Relaxed structures: SnO2

Superlattices of SnO2 and VO2 were built with (001) interfaces. Each has n planes of Sn and then n of V, and n was varied. Each stands free: its atoms and lattice relaxed, so the two kinds of layer share one in-plane lattice. The two pure crystals are given unstrained, in the same structure.

SnO2 (P42/mnm), relaxed in r2SCAN:
{"group": "P4_2/mnm", "cell": {"a": 4.76, "c": 3.201}, "sites": [["O", "4f", 0.1941, 0.8059, 0.5], ["Sn", "2a", 0, 0, 0]]}

VSnO4 (Cmmm), 1 + 1 superlattice, spin-polarized, relaxed in r2SCAN:
{"group": "Cmmm", "cell": {"a": 6.476, "b": 6.521, "c": 3.104}, "sites": [["O", "4g", 0.2082, 0.5, 0], ["O", "4j", 0, 0.186, 0.5], ["Sn", "2c", 0, 0.5, 0.5], ["V", "2a", 0, 0, 0]]}

VSnO4 (Cmmm), 1 + 1 superlattice, spin-polarized, relaxed in PBEsol:
{"group": "Cmmm", "cell": {"a": 6.493, "b": 6.524, "c": 3.096}, "sites": [["O", "4g", 0.209, 0.5, 0], ["O", "4j", 0, 0.1838, 0.5], ["Sn", "2c", 0, 0.5, 0.5], ["V", "2a", 0, 0, 0]]}

VSnO4 (P-421m), 2 + 2 superlattice, spin-polarized, relaxed in PBEsol:
{"group": "P-42_1m", "cell": {"a": 4.604, "c": 6.168}, "sites": [["O", "4e", 0.1883, 0.6883, 0.3623], ["O", "4e", 0.2061, 0.7061, 0.8951], ["Sn", "2c", 0, 0.5, 0.635], ["V", "2c", 0, 0.5, 0.1217]]}
